Orthorhombic PtNiGeSi from first principles

The starting structure is that of NiSi (Pnma), with 1/2 of the Ni replaced by Pt and 1/2 of the Si replaced by Ge in one ordered arrangement.

Structure relaxed by PBE in a DFT program. Relaxed separately: the machine-learned potential MACE-MPA-0 and r2SCAN.

Computing times, on virtual CPUs of a shared Intel Xeon (Granite Rapids) server
Method | k-points | One run
PBE | 10×6×6 | 2.4 min on 1 CPU
r2SCAN | 10×6×6 | 2.1 min on 2 CPUs
MACE-MPA-0 | n/a | under 1 s on 1 CPU
One run is the wall time to compute the 8-atom cell from scratch, at fixed geometry with those k-points, plus any analysis of its bands, orbitals and charges, which differs between methods.

The density of states is a broadened average over interpolated bands, and can be 20% or more from the value at the Fermi level itself. The properties listed below are for a state with no moment on Ni.

The crystal is orthorhombic (Pmc21). Its primitive cell in extended XYZ format, in Å:
8
Lattice="3.5241 0 0 0 5.9543 0 0 0 5.5239" pbc="T T T"
Si 1.762 1.101 4.513
Si 1.762 4.854 1.751
Ni 1.762 2.648 2.734
Ni 1.762 3.307 5.496
Ge 0 2.117 1.017
Ge 0 3.838 3.779
Pt 0 0.375 2.784
Pt 0 5.579 0.022

Property | Method and value
Formation energy (eV/atom) | PBE gives −0.483, MACE-MPA-0 gives −0.479, r2SCAN gives −0.471
Volume per atom (Å³) | PBE gives 14.49, MACE-MPA-0 gives 14.44, r2SCAN gives 14.12
Bulk modulus (GPa) | PBE gives 155, MACE-MPA-0 gives 151
Density of states at E_F (states/eV per atom) | PBE gives 0.27, r2SCAN gives 0.24
Shear modulus (GPa) | PBE gives 69, MACE-MPA-0 gives 63
Highest phonon at Γ (cm⁻¹) | PBE gives 341, MACE-MPA-0 gives 315

It has no band gap in PBE.

At 0 K, PBE finds no imaginary vibration at the zone centre.